Relaxed structures: ScAlGa2O6

In ScAlGa2O6, every Al atom was replaced by Ti or In. Each began in the structure of ScAlGa2O6, and the atoms and the lattice relaxed within its symmetry.

ScInGa2O6 (R3), relaxed in PBEsol (VASP):
{"group": "R3", "cell": {"a": 5.221, "c": 13.786}, "sites": [["Ga", "3a", 0, 0, 0.3536], ["Ga", "3a", 0, 0, 0.8558], ["In", "3a", 0, 0, 0.1374], ["O", "9b", 0.0443, 0.3506, 0.9198], ["O", "9b", 0.0572, 0.7014, 0.4178], ["Sc", "3a", 0, 0, 0.6402]]}

ScTiGa2O6 (R3), held on the lattice of ScAlGa2O6, spin-polarized, relaxed in PBEsol (VASP):
{"group": "R3", "cell": {"a": 5.025, "c": 13.601}, "sites": [["Ga", "3a", 0, 0, 0.3561], ["Ga", "3a", 0, 0, 0.8526], ["O", "9b", 0.0335, 0.678, 0.4182], ["O", "9b", 0.0485, 0.3585, 0.9166], ["Sc", "3a", 0, 0, 0.6407], ["Ti", "3a", 0, 0, 0.146]]}
